Relaxed structures: InGa5Al2N8

In InGa5Al2N8, one N atom in 16 (next to 1 Al and 3 Ga) was replaced by C, O or S. All runs used one cell of 32 atoms, in which the atoms and the lattice relaxed.

C substituting for N (next to 1 Al and 3 Ga) in InGa5Al2N8 (P-4m2), 1 in 16, relaxed in r2SCAN:
32
Lattice="-0.0061 -6.4195 4.5303 6.4276 0 4.5217 -0.0061 6.4195 4.5303" pbc="T T T"
Ga 1.564 -1.578 2.266
Ga 1.564 1.578 2.266
N 3.22 -1.481 3.336
N 3.22 1.481 3.336
In 3.2 -3.225 4.535
Ga 0.005 0 4.526
Al 3.202 0 4.505
Ga 6.418 0 4.531
In 3.2 3.225 4.535
N 1.627 0 5.61
N 4.776 0 5.602
N 1.462 -3.189 5.735
N 1.462 3.189 5.735
Ga 1.568 -1.563 6.801
Ga 4.856 -1.577 6.78
Ga 1.568 1.563 6.801
Ga 4.856 1.577 6.78
N 3.222 -1.48 7.833
N 3.222 1.48 7.833
N 6.416 -4.784 7.961
N 6.414 -1.64 7.982
N 6.414 1.64 7.982
N 6.416 4.784 7.961
Al 3.242 0 9.013
Al 6.416 -3.213 9.079
Al 6.416 3.213 9.079
C 1.624 0 10.144
N 4.815 0 10.137
N 4.944 -3.208 10.254
N 4.944 3.208 10.254
Ga 4.833 -1.573 11.317
Ga 4.833 1.573 11.317

C substituting for N (next to 1 Al and 3 Ga) in InGa5Al2N8 (P-4m2), 1 in 16, relaxed in PBEsol:
32
Lattice="-0.0042 -6.4181 4.5328 6.4264 0 4.5268 -0.0042 6.4181 4.5328" pbc="T T T"
Ga 1.568 -1.576 2.266
Ga 1.568 1.576 2.266
N 3.22 -1.483 3.339
N 3.22 1.483 3.339
In 3.201 -3.224 4.538
Ga 0.007 0 4.528
Al 3.203 0 4.512
Ga 6.42 0 4.535
In 3.201 3.224 4.538
N 1.626 0 5.616
N 4.778 0 5.61
N 1.466 -3.189 5.74
N 1.466 3.189 5.74
Ga 1.57 -1.563 6.805
Ga 4.858 -1.577 6.785
Ga 1.57 1.563 6.805
Ga 4.858 1.577 6.785
N 3.222 -1.481 7.839
N 3.222 1.481 7.839
N 6.415 -4.785 7.965
N 6.414 -1.637 7.987
N 6.414 1.637 7.987
N 6.415 4.785 7.965
Al 3.241 0 9.024
Al 6.418 -3.214 9.083
Al 6.418 3.214 9.083
N 4.817 0 10.147
C 1.62 0 10.154
N 4.943 -3.208 10.262
N 4.943 3.208 10.262
Ga 4.834 -1.573 11.325
Ga 4.834 1.573 11.325

C substituting for N (next to 1 Al and 3 Ga) in InGa5Al2N8 (P-4m2), 1 in 16, relaxed in r2SCAN+D4:
32
Lattice="-0.0064 -6.3998 4.5166 6.4076 0 4.5075 -0.0064 6.3998 4.5166" pbc="T T T"
Ga 1.559 -1.574 2.259
Ga 1.559 1.574 2.259
N 3.21 -1.476 3.325
N 3.21 1.476 3.325
In 3.19 -3.215 4.521
Ga 0.005 0 4.512
Al 3.192 0 4.492
Ga 6.398 0 4.517
In 3.19 3.215 4.521
N 1.621 0 5.593
N 4.761 0 5.584
N 1.457 -3.179 5.718
N 1.457 3.179 5.718
Ga 1.563 -1.558 6.78
Ga 4.841 -1.572 6.758
Ga 1.563 1.558 6.78
Ga 4.841 1.572 6.758
N 3.212 -1.475 7.808
N 3.212 1.475 7.808
N 6.396 -4.77 7.937
N 6.396 4.77 7.937
N 6.394 -1.635 7.957
N 6.394 1.635 7.957
Al 3.232 0 8.985
Al 6.396 -3.203 9.05
Al 6.396 3.203 9.05
C 1.619 0 10.113
N 4.8 0 10.106
N 4.928 -3.198 10.222
N 4.928 3.198 10.222
Ga 4.817 -1.568 11.282
Ga 4.817 1.568 11.282

O substituting for N (next to 1 Al and 3 Ga) in InGa5Al2N8 (P-4m2), 1 in 16, relaxed in r2SCAN:
32
Lattice="-0.0015 -6.4369 4.5372 6.4301 0 4.5351 -0.0015 6.4369 4.5372" pbc="T T T"
Ga 1.574 -1.649 2.315
Ga 1.574 1.649 2.315
N 3.21 -1.464 3.322
N 3.21 1.464 3.322
N 0.006 -4.805 3.46
N 0.006 4.805 3.46
Ga 0 0 4.542
Al 3.203 0 4.516
Ga 6.369 0 4.493
N 1.631 0 5.617
N 4.797 0 5.622
N 1.47 -3.219 5.735
N 1.47 3.219 5.735
Ga 1.579 -1.571 6.802
Ga 4.847 -1.583 6.804
Ga 1.579 1.571 6.802
Ga 4.847 1.583 6.804
N 3.208 -1.471 7.875
N 3.208 1.471 7.875
N 6.425 -1.632 7.992
N 6.425 1.632 7.992
Al 3.25 0 9.03
In 3.223 -3.22 9.075
Al 6.424 -3.223 9.1
In 3.223 3.22 9.075
Al 6.424 3.223 9.1
O 1.669 0 10.118
N 4.79 0 10.157
N 4.962 -3.22 10.282
N 4.962 3.22 10.282
Ga 4.849 -1.583 11.334
Ga 4.849 1.583 11.334

O substituting for N (next to 1 Al and 3 Ga) in InGa5Al2N8 (P-4m2), 1 in 16, relaxed in PBEsol:
32
Lattice="-0.0017 -6.4346 4.5402 6.4279 0 4.5377 -0.0017 6.4346 4.5402" pbc="T T T"
Ga 1.574 -1.648 2.316
Ga 1.574 1.648 2.316
N 3.21 -1.465 3.324
N 3.21 1.465 3.324
N 0.006 -4.804 3.459
N 0.006 4.804 3.459
Ga 0 0 4.545
Al 3.202 0 4.523
Ga 6.366 0 4.495
N 1.628 0 5.623
N 4.797 0 5.628
N 1.472 -3.217 5.738
N 1.472 3.217 5.738
Ga 1.578 -1.571 6.806
Ga 4.845 -1.583 6.808
Ga 1.578 1.571 6.806
Ga 4.845 1.583 6.808
N 3.207 -1.473 7.88
N 3.207 1.473 7.88
N 6.422 -1.629 7.994
N 6.422 1.629 7.994
Al 3.248 0 9.039
In 3.221 -3.219 9.081
Al 6.421 -3.221 9.102
In 3.221 3.219 9.081
Al 6.421 3.221 9.102
O 1.664 0 10.13
N 4.791 0 10.166
N 4.958 -3.219 10.288
N 4.958 3.219 10.288
Ga 4.847 -1.583 11.341
Ga 4.847 1.583 11.341

O substituting for N (next to 1 Al and 3 Ga) in InGa5Al2N8 (P-4m2), 1 in 16, relaxed in r2SCAN+D4:
32
Lattice="-0.0016 -6.417 4.5229 6.4103 0 4.5206 -0.0016 6.417 4.5229" pbc="T T T"
Ga 1.569 -1.642 2.307
Ga 1.569 1.642 2.307
N 3.2 -1.459 3.31
N 3.2 1.459 3.31
N 0.006 -4.79 3.449
N 0.006 4.79 3.449
Ga 0 0 4.528
Al 3.193 0 4.502
Ga 6.351 0 4.48
N 1.626 0 5.6
N 4.783 0 5.604
N 1.465 -3.209 5.717
N 1.465 3.209 5.717
Ga 1.574 -1.567 6.78
Ga 4.832 -1.578 6.783
Ga 1.574 1.567 6.78
Ga 4.832 1.578 6.783
N 3.198 -1.466 7.85
N 3.198 1.466 7.85
N 6.405 -1.627 7.966
N 6.405 1.627 7.966
In 3.213 -3.211 9.047
Al 3.24 0 9.002
In 3.213 3.211 9.047
Al 6.404 -3.213 9.07
Al 6.404 3.213 9.07
O 1.664 0 10.087
N 4.776 0 10.125
N 4.947 -3.21 10.25
N 4.947 3.21 10.25
Ga 4.835 -1.578 11.298
Ga 4.835 1.578 11.298

O substituting for N (next to 1 Al and 3 Ga) in InGa5Al2N8 (P-4m2), 1 in 16, relaxed in HSE06:
32
Lattice="-0.001 -6.4265 4.5368 6.4201 0 4.5355 -0.001 6.4265 4.5368" pbc="T T T"
Ga 1.574 -1.649 2.314
Ga 1.574 1.649 2.314
N 3.206 -1.465 3.324
N 3.206 1.465 3.324
N 0.008 -4.798 3.459
N 0.008 4.798 3.459
In 3.22 -3.211 4.541
Ga 0 0 4.545
Al 3.2 0 4.52
Ga 6.358 0 4.493
In 3.22 3.211 4.541
N 1.627 0 5.619
N 4.795 0 5.624
N 1.474 -3.216 5.731
N 1.474 3.216 5.731
Ga 1.578 -1.57 6.797
Ga 4.838 -1.581 6.802
Ga 1.578 1.57 6.797
Ga 4.838 1.581 6.802
N 3.202 -1.473 7.879
N 3.202 1.473 7.879
N 6.417 -1.627 7.988
N 6.417 1.627 7.988
Al 3.243 0 9.034
Al 6.414 -3.216 9.101
Al 6.414 3.216 9.101
O 1.656 0 10.128
N 4.784 0 10.157
N 4.95 -3.215 10.278
N 4.95 3.215 10.278
Ga 4.843 -1.581 11.329
Ga 4.843 1.581 11.329

S substituting for N (next to 1 Al and 3 Ga) in InGa5Al2N8 (P-4m2), 1 in 16, relaxed in r2SCAN:
32
Lattice="-0.0086 -6.4882 4.5957 6.5027 0 4.5836 -0.0086 6.4882 4.5957" pbc="T T T"
Ga 1.589 -1.852 2.497
Ga 1.589 1.852 2.497
N 3.273 -1.506 3.404
N 3.273 1.506 3.404
Ga 6.245 0 4.407
In 3.247 -3.275 4.614
Ga 0.021 0 4.595
Al 3.223 0 4.567
In 3.247 3.275 4.614
N 1.645 0 5.687
N 4.799 0 5.678
N 1.474 -3.195 5.815
N 1.474 3.195 5.815
Ga 1.587 -1.565 6.895
Ga 4.92 -1.604 6.856
Ga 1.587 1.565 6.895
Ga 4.92 1.604 6.856
N 3.278 -1.505 7.919
N 3.278 1.505 7.919
N 6.475 -4.822 8.05
N 6.475 4.822 8.05
N 6.465 -1.67 8.119
N 6.465 1.67 8.119
Al 3.508 0 8.977
Al 6.484 -3.257 9.218
Al 6.484 3.257 9.218
S 1.621 0 10.3
N 4.889 0 10.27
N 5.004 -3.246 10.393
N 5.004 3.246 10.393
Ga 4.877 -1.606 11.461
Ga 4.877 1.606 11.461

S substituting for N (next to 1 Al and 3 Ga) in InGa5Al2N8 (P-4m2), 1 in 16, relaxed in PBEsol:
32
Lattice="-0.0077 -6.4846 4.5972 6.4989 0 4.5862 -0.0077 6.4846 4.5972" pbc="T T T"
Ga 1.589 -1.85 2.496
Ga 1.589 1.85 2.496
N 3.271 -1.507 3.405
N 3.271 1.507 3.405
Ga 6.241 0 4.409
In 3.245 -3.273 4.616
Ga 0.022 0 4.597
Al 3.221 0 4.572
In 3.245 3.273 4.616
N 1.643 0 5.692
N 4.798 0 5.685
N 1.477 -3.193 5.816
N 1.477 3.193 5.816
Ga 1.587 -1.564 6.898
Ga 4.918 -1.604 6.86
Ga 1.587 1.564 6.898
Ga 4.918 1.604 6.86
N 3.274 -1.51 7.921
N 3.274 1.51 7.921
N 6.472 -4.82 8.051
N 6.46 -1.666 8.121
N 6.46 1.666 8.121
N 6.472 4.82 8.051
Al 3.512 0 8.981
Al 6.481 -3.256 9.218
Al 6.481 3.256 9.218
S 1.623 0 10.303
N 4.89 0 10.281
N 5 -3.244 10.398
N 5 3.244 10.398
Ga 4.874 -1.605 11.466
Ga 4.874 1.605 11.466

S substituting for N (next to 1 Al and 3 Ga) in InGa5Al2N8 (P-4m2), 1 in 16, relaxed in r2SCAN+D4:
32
Lattice="-0.0086 -6.4671 4.581 6.482 0 4.5689 -0.0086 6.4671 4.581" pbc="T T T"
Ga 1.585 -1.848 2.49
Ga 1.585 1.848 2.49
N 3.264 -1.5 3.392
N 3.264 1.5 3.392
Ga 6.225 0 4.392
In 3.236 -3.265 4.599
Ga 0.02 0 4.58
Al 3.213 0 4.553
In 3.236 3.265 4.599
N 1.64 0 5.669
N 4.784 0 5.661
N 1.469 -3.185 5.796
N 1.469 3.185 5.796
Ga 4.905 -1.599 6.834
Ga 4.905 1.599 6.834
Ga 1.582 -1.561 6.873
Ga 1.582 1.561 6.873
N 3.267 -1.501 7.893
N 3.267 1.501 7.893
N 6.455 -4.806 8.024
N 6.455 4.806 8.024
N 6.442 -1.664 8.093
N 6.442 1.664 8.093
Al 3.497 0 8.949
Al 6.463 -3.247 9.187
Al 6.463 3.247 9.187
N 4.874 0 10.239
S 1.616 0 10.267
N 4.988 -3.236 10.36
N 4.988 3.236 10.36
Ga 4.861 -1.601 11.425
Ga 4.861 1.601 11.425
